Computed properties of Hf2Ni2Au (P4/mbm)

This crystal was modelled from Ti2Ni2Au (P4/mbm) by replacing Ti by Hf.

Our DFT code relaxed the cell in PBEsol, with our DFT code's soft PAW datasets, plane waves to 420 eV, Gaussian smearing of 0.1 eV. That geometry also served for the hybrid HSE06 (our DFT code) and the hybrid HISS (our DFT code). A copy was also relaxed with the machine-learned potential SevenNet-l3i5.

Computing times, on virtual CPUs of a shared Intel Xeon server
Method | k-points | One run
PBEsol (our DFT code) | 5×5×11 | 73 s on 1 CPU
OFR2 (VASP) | 5×5×11 | not given
r2SCAN (VASP) | 5×5×11 | not given
HISS (our DFT code) | 5×5×10 | 1.8 min on 8 CPUs
HSE06 (our DFT code) | 5×5×10 | 94 s on 8 CPUs
SevenNet-l3i5 | n/a | under 1 s on 1 CPU
One run is the wall time to compute the 10-atom cell from scratch, at fixed geometry with those k-points, plus any analysis of its bands, orbitals and charges, which differs between methods.

The properties listed below are for a state with no moment on Ni. HSE06 tends to make a metal's bands too wide and its moments too large, so a GGA is often nearer to measurement. HISS tends to make a metal's bands too wide and its moments too large, so a GGA is often nearer to measurement. HISS is a doubly range-separated hybrid on PBE, with exact exchange only at middle range. The density of states is a broadened average over interpolated bands, and can be 20% or more from the value at the Fermi level itself.

Tetragonal, P4/mbm (No. 127), with a = 6.914 Å, c = 3.260 Å
Hf 4g (0.327, 0.173, 0)
Ni 4h (0.125, 0.375, 1/2)
Au 2b (0, 0, 1/2)

Property | Method and value
Formation energy (eV/atom) | PBEsol gives −0.600, SevenNet-l3i5 gives −0.614
Volume per atom (Å³) | PBEsol gives 15.58, SevenNet-l3i5 gives 16.21
Bulk modulus (GPa) | SevenNet-l3i5 gives 161
Density of states at E_F (states/eV per atom) | PBEsol gives 0.55, HSE06 gives 0.36, HISS gives 0.32

It has no band gap in PBEsol, and the states at the Fermi level are mainly Hf d and Ni d. It has none in HISS or HSE06 either.

At 0 K, SevenNet-l3i5 finds no imaginary vibration in a supercell of 40 atoms.